Relaxed structures: Pb4SSe2Te

In Pb4SSe2Te, every Pb atom was replaced by Ge, Cd or Sn. Each began in the structure of Pb4SSe2Te, and the atoms and the lattice relaxed within its symmetry.

Pb4SSe2Te (I-4m2), unstable to distortion according to a learned potential, relaxed in r2SCAN (VASP):
{"group": "I-4m2", "cell": {"a": 6.239, "c": 12.438}, "sites": [["Pb", "4e", 0, 0, 0.2419], ["Pb", "4f", 0, 0.5, 0.0079], ["S", "2c", 0, 0.5, 0.25], ["Se", "2a", 0, 0, 0], ["Se", "2d", 0, 0.5, 0.75], ["Te", "2b", 0, 0, 0.5]]}

Pb4SSe2Te (I-4m2), unstable to distortion according to a learned potential, relaxed in PBEsol (VASP):
{"group": "I-4m2", "cell": {"a": 6.16, "c": 12.283}, "sites": [["Pb", "4e", 0, 0, 0.2421], ["Pb", "4f", 0, 0.5, 0.0077], ["S", "2c", 0, 0.5, 0.25], ["Se", "2a", 0, 0, 0], ["Se", "2d", 0, 0.5, 0.75], ["Te", "2b", 0, 0, 0.5]]}

Ge4SSe2Te (I-4m2), unstable to distortion according to a learned potential, relaxed in PBEsol (VASP):
{"group": "I-4m2", "cell": {"a": 5.618, "c": 11.195}, "sites": [["Ge", "4e", 0, 0, 0.2423], ["Ge", "4f", 0, 0.5, 0.0089], ["S", "2c", 0, 0.5, 0.25], ["Se", "2a", 0, 0, 0], ["Se", "2d", 0, 0.5, 0.75], ["Te", "2b", 0, 0, 0.5]]}

Cd4SSe2Te (I-4m2), unstable to distortion according to a learned potential, relaxed in PBEsol (VASP):
{"group": "I-4m2", "cell": {"a": 5.694, "c": 11.358}, "sites": [["Cd", "4e", 0, 0, 0.2408], ["Cd", "4f", 0, 0.5, 0.01], ["S", "2c", 0, 0.5, 0.25], ["Se", "2a", 0, 0, 0], ["Se", "2d", 0, 0.5, 0.75], ["Te", "2b", 0, 0, 0.5]]}

Sn4SSe2Te (I-4m2), unstable to distortion according to a learned potential, relaxed in PBEsol (VASP):
{"group": "I-4m2", "cell": {"a": 6.007, "c": 11.978}, "sites": [["S", "2c", 0, 0.5, 0.25], ["Se", "2a", 0, 0, 0], ["Se", "2d", 0, 0.5, 0.75], ["Sn", "4e", 0, 0, 0.242], ["Sn", "4f", 0, 0.5, 0.0081], ["Te", "2b", 0, 0, 0.5]]}

Sn4SSe2Te (I-4m2), held on the lattice of Pb4SSe2Te, relaxed in r2SCAN (VASP):
{"group": "I-4m2", "cell": {"a": 6.239, "c": 12.438}, "sites": [["S", "2c", 0, 0.5, 0.25], ["Se", "2a", 0, 0, 0], ["Se", "2d", 0, 0.5, 0.75], ["Sn", "4e", 0, 0, 0.2416], ["Sn", "4f", 0, 0.5, 0.0096], ["Te", "2b", 0, 0, 0.5]]}

Sn4SSe2Te (I-4m2), held on the lattice of Pb4SSe2Te, relaxed in PBEsol (VASP):
{"group": "I-4m2", "cell": {"a": 6.158, "c": 12.282}, "sites": [["S", "2c", 0, 0.5, 0.25], ["Se", "2a", 0, 0, 0], ["Se", "2d", 0, 0.5, 0.75], ["Sn", "4e", 0, 0, 0.2417], ["Sn", "4f", 0, 0.5, 0.0091], ["Te", "2b", 0, 0, 0.5]]}
